Orthorhombic CsRb3OBr2 from first principles

CsRb3OBr2 was built from Rb4OBr2 (I4/mmm) by replacing 25% of the Rb by Cs in an ordered pattern.

How was it computed?
The geometry is from HSE06 (VASP, 520 eV cutoff) under symmetry constraints. Values from r2SCAN (VASP) and the machine-learned potential MACE-MPA-0 follow a separate relaxation.

Computing times, on virtual CPUs of a shared Intel Xeon server
Method | k-points | One run
HSE06 (VASP) | 3×3×3 | 4.6 min on 8 CPUs
r2SCAN (VASP) | 5×5×5 | 3.7 min on 2 CPUs
TPSS (VASP) | 5×5×5 | 7.6 min on 1 CPU
PBE0-1/3 (VASP) | 3×3×3 | 2.8 min on 6 CPUs
MACE-MPA-0 | n/a | under 1 s on 1 CPU
One run is the wall time to compute the 7-atom cell from scratch, at fixed geometry with those k-points, plus any analysis of its bands, orbitals and charges, which differs between methods. Semilocal runs correct the energies, forces and stresses of HSE06 (VASP) for a coarse k-mesh, and a single run's time leaves them out.

A machine-learned potential finds that this structure, once disturbed, distorts and gains at least 10 meV per atom. The formation energy's elemental references include the Br2 molecule. The HSE06 k-mesh is coarse, which can put its gap about 0.05 eV off.

Where are the atoms?
The crystal is orthorhombic (Immm). Its primitive cell in POSCAR format:
CsRb3OBr2
1.0
0 -5.7299 0
-5.5329 0 0
2.7665 -2.8649 -8.7261
O Br Cs Rb
1 2 1 3
Direct
0 0 0
0.3548 0.6452 0.2904
0.6452 0.3548 0.7096
0.5 0 0
0 0.5 0
0.1541 0.8459 0.6917
0.8459 0.1541 0.3083

What does the calculation predict?
Method | Band gap (eV) | Formation energy (eV/atom) | Volume per atom (Å³) | Bulk modulus (GPa)
HSE06 | 1.43 | −1.487 | 39.52 | n/a
r2SCAN | 0.62 | −1.651 | 38.90 | n/a
MACE-MPA-0 | n/a | −1.520 | 39.51 | 13

In HSE06 the gap is direct; the valence edge is mainly O p; the conduction edge is mainly Rb s and Br s. PBE0-1/3 typically makes a semiconductor's gap 1.1 eV too wide. The hybrid PBE0-1/3 in the program VASP disagrees on the band gap, giving 2.80 eV. vdW-DF3-opt1 typically makes a semiconductor's gap 1.2 eV too narrow. VdW-DF3-opt1 in the program Quantum ESPRESSO disagrees on the band gap, giving 0.22 eV.

What is known of its stability?
At 0 K, MACE-MPA-0 finds a vibration that is very soft or unstable.